Sc6Co3InGa2 (Cmmm)

Sc6Co3InGa2 was derived from Sc2CoIn (P4/mmm) by replacing 66.7% of the In by Ga in an ordered pattern.

The geometry is from PBEsol (420 eV cutoff) under symmetry constraints. Values from the machine-learned potential PET-OMat-S and r2SCAN follow a separate relaxation.

Computing times, on virtual CPUs of a shared AMD EPYC server
Method | k-points | One run
PBEsol | 8×8×5 | 2.5 min on 1 CPU
r2SCAN | 8×8×5 | 84 s on 2 CPUs
PET-OMat-S | n/a | under 1 s on 1 CPU
PBEsol+DMFT (w2dynamics) | 8×6×8 | not given
One run is the wall time to compute the 12-atom cell from scratch, at fixed geometry with those k-points, plus any analysis of its bands, orbitals and charges, which differs between methods. DMFT's k-points and times are for primitive cells, which can have fewer atoms, and one run covers its bands and all the iterations of its loop.

Bulk Sc6Co3InGa2 was computed with parallel spins. At its relaxed geometry under PBEsol, one antiparallel start ends within 15 meV per magnetic atom, so the true order is left open.

The crystal is orthorhombic (Cmmm). Its primitive cell in extended XYZ format, in Å:
12
Lattice="-3.1632 0 3.1632 -3.164 0 -6.3271 0 -6.8227 0" pbc="T T T"
Sc -6.3 -1.509 -3.137
Sc -3.191 -1.509 -3.191
Sc -3.163 -1.476 0
Sc -6.3 -5.314 -3.137
Sc -3.191 -5.314 -3.191
Sc -3.163 -5.347 0
Co -4.745 0 -4.745
Co -4.746 0 -1.583
Co -1.582 0 -1.582
Ga -1.589 -3.411 1.574
Ga -4.738 -3.411 -1.574
In -1.582 -3.411 -1.582

Property | PBEsol | PET-OMat-S | r2SCAN
Formation energy (eV/atom) | −0.481 | −0.472 | n/a
Spin moment per atom (μB) | 0.15 | n/a | 0.23
Volume per atom (Å³) | 17.07 | 17.75 | n/a
Bulk modulus (GPa) | 98 | 93 | n/a

It has no band gap in PBEsol, and the states at the Fermi level are mainly Sc d and Co d. Dynamical mean-field theory (PBEsol+DMFT in w2dynamics; U = 7.3 eV and J = 0.88 eV on Co d) describes the paramagnet at 600 K. Such results depend on U and J. The paramagnet is a Fermi liquid. It has a mass enhancement of 1.5 and no large unscreened d moment.

At 0 K, PBEsol finds no imaginary vibration at the zone centre. Its PBEsol energy of mixing from Sc2CoIn and Sc2CoGa in the P4/mmm structure is +14 meV/atom.